Relaxed structures: BiSbSeTe2

In a sheet of BiSbSeTe2, a fraction x of the Bi atoms was replaced by Sc. Every composition used one cell of 20 atoms with 4 of these sites, and the atoms and the in-plane lattice relaxed.

A sheet of ScBi3Sb4Se4Te8, relaxed in PBE (VASP):
20
Lattice="-7.385 4.2566 0 0 -8.5132 0 0 0 20.143" pbc="T T F"
Te -2.378 -4.251 6.465
Te -6.192 -2.128 6.513
Te -2.378 -0.006 6.465
Te -6.203 2.128 6.499
Bi -3.664 -2.128 8.149
Bi -3.679 -6.385 8.257
Sb -7.359 0.022 8.302
Sb -7.359 4.235 8.302
Se -1.205 -6.385 10.092
Se -5.009 -4.389 10.14
Se -1.05 -2.128 10.125
Se -5.009 0.133 10.14
Sc -6.154 2.128 11.621
Sb -2.409 -4.284 11.996
Bi -6.171 -2.128 12.002
Sb -2.409 0.027 11.996
Te -3.794 2.128 13.52
Te -7.347 0.158 13.572
Te -7.347 4.098 13.572
Te -3.605 -2.128 13.702

A sheet of ScBiSb2Se2Te4, relaxed in PBE (VASP):
20
Lattice="-7.3024 4.2159 0 0 -8.4318 0 0 0 20.0588" pbc="T T F"
Te -6.136 2.108 6.372
Te -2.47 -4.013 6.561
Te -5.895 -2.108 6.606
Te -2.47 -0.203 6.561
Sb -0.006 -8.414 8.127
Bi -3.606 -6.324 8.11
Sb -0.006 -4.234 8.127
Sc -3.621 -2.108 8.524
Se -1.199 -6.324 10.029
Se -4.851 -4.216 10.029
Se -1.199 -2.108 10.029
Se -4.851 0 10.029
Sc -6.081 2.108 11.535
Sb -2.393 -4.234 11.932
Bi -6.095 -2.108 11.949
Sb -2.393 0.018 11.932
Te -7.231 0.203 13.498
Te -3.806 2.108 13.453
Te -7.231 4.013 13.498
Te -3.565 -2.108 13.687

A sheet of Sc3BiSb4Se4Te8, relaxed in PBE (VASP):
20
Lattice="-7.2713 4.1679 0 0 -8.3359 0 0 0 19.9746" pbc="T T F"
Te -6.088 -2.084 6.326
Te -2.445 -4.371 6.536
Te -2.445 0.203 6.536
Te -5.854 2.084 6.546
Bi -3.593 -2.084 8.024
Sb -7.248 0.033 8.122
Sb -7.248 4.135 8.122
Sc -3.63 -6.252 8.534
Se -1.179 -6.252 10.005
Se -4.887 -4.275 10.05
Se -1.041 -2.084 10.031
Se -4.887 0.107 10.05
Sc -6.131 -2.084 11.582
Sc -6.097 2.084 11.589
Sb -2.369 -4.169 11.987
Sb -2.369 0.001 11.987
Te -7.121 -4.15 13.371
Te -7.121 -0.018 13.371
Te -3.813 -2.084 13.468
Te -3.761 2.084 13.509

A sheet of ScSbSeTe2, relaxed in PBE (VASP):
20
Lattice="-7.2162 4.1037 0 0 -8.2073 0 0 0 19.8905" pbc="T T F"
Te -5.777 -2.052 6.431
Te -5.777 2.052 6.431
Te -2.52 -4.104 6.586
Te -2.52 0 6.586
Sb -7.205 -4.104 7.951
Sb -7.205 0 7.951
Sc -3.512 -6.155 8.392
Sc -3.512 -2.052 8.392
Se -1.185 -6.155 9.945
Se -4.793 -4.104 9.945
Se -1.185 -2.052 9.945
Se -4.793 0 9.945
Sc -6.074 -2.052 11.499
Sc -6.074 2.052 11.499
Sb -2.381 -4.104 11.94
Sb -2.381 0 11.94
Te -7.066 -4.104 13.304
Te -7.066 0 13.304
Te -3.81 -2.052 13.459
Te -3.81 2.052 13.459
